Relaxed structures: FePt2Ni

One point defect at a time was put into FePt2Ni: Fe vacancy; Pt vacancy (next to 4 Ni and 8 Pt). The perfect cell has 32 atoms. Its lattice was held, and the atoms relaxed.

FePt2Ni (P4mm), spin-polarized, relaxed in PBEsol:
{"group": "P4mm", "cell": {"a": 2.678, "c": 7.309}, "sites": [["Fe", "1a", 0, 0, 0.0007], ["Ni", "1b", 0.5, 0.5, 0.2175], ["Pt", "1a", 0, 0, 0.4653], ["Pt", "1b", 0.5, 0.5, 0.7523]]}

A neutral Fe vacancy in FePt2Ni (P4mm), 32-atom cell, spin-polarized, relaxed in PBEsol:
{"group": "I4mm", "cell": {"a": 7.575, "c": 14.618}, "sites": [["Fe", "2a", 0, 0, 0.9987], ["Fe", "4b", 0, 0.5, 0.0016], ["Fe", "8c", 0.2496, 0.2496, 0.5007], ["Ni", "8d", 0, 0.2444, 0.6063], ["Ni", "8d", 0, 0.2465, 0.1087], ["Pt", "2a", 0, 0, 0.2363], ["Pt", "2a", 0, 0, 0.732], ["Pt", "4b", 0, 0.5, 0.2305], ["Pt", "8c", 0.2497, 0.2497, 0.7325], ["Pt", "8d", 0, 0.2472, 0.379], ["Pt", "8d", 0, 0.2516, 0.8756]]}

A neutral Fe vacancy in FePt2Ni (P4mm), 32-atom cell, spin-polarized, relaxed in r2SCAN:
{"group": "I4mm", "cell": {"a": 7.748, "c": 14.348}, "sites": [["Fe", "2a", 0, 0, 0.9928], ["Fe", "4b", 0, 0.5, 0.0089], ["Fe", "8c", 0.2428, 0.2428, 0.5014], ["Ni", "8d", 0, 0.2309, 0.6074], ["Ni", "8d", 0, 0.2349, 0.1068], ["Pt", "2a", 0, 0, 0.2375], ["Pt", "2a", 0, 0, 0.7368], ["Pt", "4b", 0, 0.5, 0.2232], ["Pt", "8c", 0.2499, 0.2499, 0.2306], ["Pt", "8d", 0, 0.2485, 0.3788], ["Pt", "8d", 0, 0.2552, 0.8777]]}

A neutral Pt vacancy (next to 4 Ni and 8 Pt) in FePt2Ni (P4mm), 32-atom cell, spin-polarized, relaxed in PBEsol:
{"group": "I4mm", "cell": {"a": 7.575, "c": 14.618}, "sites": [["Fe", "2a", 0, 0, 0.5002], ["Fe", "2a", 0, 0, 0.9985], ["Fe", "4b", 0, 0.5, 0.0006], ["Fe", "8c", 0.2499, 0.2499, 0.0004], ["Ni", "8d", 0, 0.2445, 0.6114], ["Ni", "8d", 0, 0.2505, 0.1091], ["Pt", "2a", 0, 0, 0.2321], ["Pt", "4b", 0, 0.5, 0.2322], ["Pt", "8c", 0.2461, 0.2461, 0.7328], ["Pt", "8d", 0, 0.2482, 0.8738], ["Pt", "8d", 0, 0.2508, 0.376]]}

A neutral Pt vacancy (next to 4 Ni and 8 Pt) in FePt2Ni (P4mm), 32-atom cell, spin-polarized, relaxed in r2SCAN:
{"group": "I4mm", "cell": {"a": 7.748, "c": 14.348}, "sites": [["Fe", "2a", 0, 0, 0.4995], ["Fe", "2a", 0, 0, 0.9991], ["Fe", "4b", 0, 0.5, 0.0029], ["Fe", "8c", 0.2494, 0.2494, 0.002], ["Ni", "8d", 0, 0.2368, 0.6122], ["Ni", "8d", 0, 0.252, 0.1061], ["Pt", "2a", 0, 0, 0.2303], ["Pt", "4b", 0, 0.5, 0.2302], ["Pt", "8c", 0.2484, 0.2484, 0.7314], ["Pt", "8d", 0, 0.2484, 0.8745], ["Pt", "8d", 0, 0.2518, 0.3775]]}
